Relaxed structures: PbCdI4

Biaxial strain was applied to PbCdI4 in the (0001) plane. Positive strain is tensile. The atoms and the rest of the lattice relaxed, so that the only stress is the imposed one.

PbCdI4 (P3m1), +1.2% biaxial strain in the (0001) plane, relaxed in PBE+D3(BJ):
{"group": "P3m1", "cell": {"a": 4.423, "c": 13.81}, "sites": [["Cd", "1a", 0, 0, 0.4999], ["I", "1a", 0, 0, 0.8577], ["I", "1b", "1/3", "2/3", 0.1423], ["I", "1b", "1/3", "2/3", 0.6195], ["I", "1c", "2/3", "1/3", 0.3805], ["Pb", "1c", "2/3", "1/3", 0]]}

PbCdI4 (P3m1), +2.4% biaxial strain in the (0001) plane, relaxed in PBE+D3(BJ):
{"group": "P3m1", "cell": {"a": 4.475, "c": 13.667}, "sites": [["Cd", "1a", 0, 0, 0.4999], ["I", "1a", 0, 0, 0.8584], ["I", "1b", "1/3", "2/3", 0.1417], ["I", "1b", "1/3", "2/3", 0.6191], ["I", "1c", "2/3", "1/3", 0.3809], ["Pb", "1c", "2/3", "1/3", 0]]}

PbCdI4 (P3m1), +3.6% biaxial strain in the (0001) plane, relaxed in PBE+D3(BJ):
{"group": "P3m1", "cell": {"a": 4.528, "c": 13.517}, "sites": [["Cd", "1a", 0, 0, 0.4998], ["I", "1a", 0, 0, 0.8591], ["I", "1b", "1/3", "2/3", 0.1412], ["I", "1b", "1/3", "2/3", 0.6187], ["I", "1c", "2/3", "1/3", 0.3812], ["Pb", "1c", "2/3", "1/3", 0.0001]]}

PbCdI4 (P3m1), +3.6% biaxial strain in the (0001) plane, other dimensions held, relaxed in PBE+D3(BJ):
{"group": "P3m1", "cell": {"a": 4.528, "c": 13.945}, "sites": [["Cd", "1a", 0, 0, 0.5001], ["I", "1a", 0, 0, 0.8622], ["I", "1b", "1/3", "2/3", 0.1376], ["I", "1b", "1/3", "2/3", 0.6161], ["I", "1c", "2/3", "1/3", 0.3842], ["Pb", "1c", "2/3", "1/3", 0.9999]]}
